Trigonal ErNi3Al9 from first principles

The starting structure is Materials Project mp-571253.

Method
VASP relaxed the atoms and the lattice in PBE, with PBE PAW potentials (Al, Ni_pv, Er_3), a 520 eV cutoff, Gaussian smearing of 0.1 eV and 5×5×5 k-points along the computed cell's own vectors. The spins are collinear and spin–orbit coupling is left out, so no moment has an orbital part. An atom's moment is the part within a sphere round it, so the atoms' moments needn't add up to the cell's.

Computing times, on virtual CPUs of a shared server
Method | k-points | Work | Runs | Total CPU time
PBE (VASP) | 5×5×5 | 1 cell of 26 atoms, relaxed | 4 | 4.4 h
A total includes any relaxation, mostly from another method's geometry, and further runs for band edges, spin states, other properties or references, whose cells and meshes can differ.

The 4f electrons of Er are frozen in the core, as in Er³⁺, so no computed moment includes theirs. By Hund's rules the free ion has 9 μB, from spin and orbit together, and a crystal's field can lower that. The PBE formation energy is against the pure elements, each relaxed by the same method, and has no fitted corrections. In a test on known compounds, such values lay typically 0.05 eV per atom from measured enthalpies, and over 0.18 in one case of ten. It doesn't show whether the crystal is stable against other compounds.

Structure
The crystal is trigonal, R32 (No. 155, hexagonal axes), with a = 7.270 Å, c = 27.377 Å. These and the sites are of the conventional cell, and the computed one has 26 atoms.

Element | Site | Position | Spin moment in PBE, without the 4f electrons of Er (μB)
Al | 18f | 0.0034, 0.3367, 0.0996 | 0.00
Al | 6c | 0, 0, 0.0519 | 0.00
Al | 9e | 0, 0.7906, 1/2 | 0.00
Al | 6c | 0, 0, 0.3867 | 0.00
Al | 6c | 0, 0, 0.2820 | 0.00
Al | 9d | 0, 0.6660, 0 | 0.00
Ni | 18f | 0.3334, 0.3265, 0.0851 | 0.00
Er | 6c | 0, 0, 0.1669 | 0.00

Results
Net spin moment of the 26-atom cell, without the 4f electrons of Er: PBE gives 0.00 μB
Formation energy: PBE gives −0.520 eV/atom
Volume: PBE gives 16.07 Å³ per atom

In PBE the state given has no atom with a moment of 0.1 μB or more, and no gap or one of under 0.1 eV. Its spins started with sizes of 1.5 μB on Ni. The crystal was first relaxed from a start with parallel spins, and two other patterns of signs were then tried at that geometry. Both ended with much the same moments as the first. An order that wasn't tried may lie lower. The relaxation kept the symmetry of the atoms and their starting spins. Any distortions of under 0.02 Å were then averaged out.

Experiment
The measured lattice constant a is 7.2716 Å at 293 K (Gladyshevskii et al., 1993; one of 2 reports), while PBE gives 7.270 Å. The measured lattice constant c is 27.346 Å at 293 K (Gladyshevskii et al., 1993; one of 2 reports), while PBE gives 27.377 Å.